Tetragonal Cs2AuInBr6 from first principles

Cs2AuInBr6 was derived from Cs2AgInBr6 (Fm-3m) by replacing Ag by Au.

The geometry is from PBE (VASP, 500 eV cutoff) under symmetry constraints. Single-point runs followed with the hybrid HSE06 (VASP). Values from the machine-learned potential MACE-MPA-0 follow a separate relaxation.

Computing times, on virtual CPUs of a shared server
Method | k-points | One run
PBE (VASP) | 4×4×4 | not given
r2SCAN (GPAW) | 4×4×4 | 9.2 min on 8 CPUs
HSE06 (VASP) | 2×2×2 | not given
MACE-MPA-0 | n/a | under 1 s on 1 CPU
One run is the wall time to compute the 10-atom cell from scratch, at fixed geometry with those k-points, plus any analysis of its bands, orbitals and charges, which differs between methods.

A machine-learned potential finds that this structure, once disturbed, distorts and gains at least 16 meV per atom. The formation energy's elemental references include the Br2 molecule. In PBE, the conduction edge lies off the points of symmetry and was only roughly located, which at times puts the electron mass 10% or more off.

Property | Method and value
Band gap (eV) | PBE gives 0.99, HSE06 gives 1.71
Formation energy (eV/atom) | PBE gives −1.169, MACE-MPA-0 gives −1.232
Volume per atom (Å³) | PBE gives 37.99, MACE-MPA-0 gives 38.83
Harmonic-mean electron mass (m_e) | PBE gives 1.012
Harmonic-mean hole mass (m_e) | PBE gives 0.69
Mean electronic permittivity | PBE gives 4.52

In PBE the gap is indirect; the valence edge is mainly Br p and Au d; the conduction edge is mainly Br p and In s. In GPAW, PBE gives a harmonic-mean electron mass of 0.495 m_e. Local-orbital optB88-vdW in the program CP2K disagrees on the band gap, giving 0.29 eV.

At 0 K, PBE finds it unstable, with imaginary vibration at the zone centre (down to 30i cm⁻¹).

The crystal is tetragonal (I4/mmm). Its primitive cell in fractional coordinates:
a, b, c = 8.33, 8.042, 8.042 Å; α, β, γ = 62.39°, 58.81°, 58.81°
Br 0.7254 0.2746 0.2746
Br 0.2254 0.2254 0.7746
Br 0.2746 0.7254 0.7254
Br 0.2254 0.7746 0.2254
Br 0.7746 0.2254 0.7746
Br 0.7746 0.7746 0.2254
Au 0.5 0.5 0.5
In 0 0 0
Cs 0.75 0.75 0.75
Cs 0.25 0.25 0.25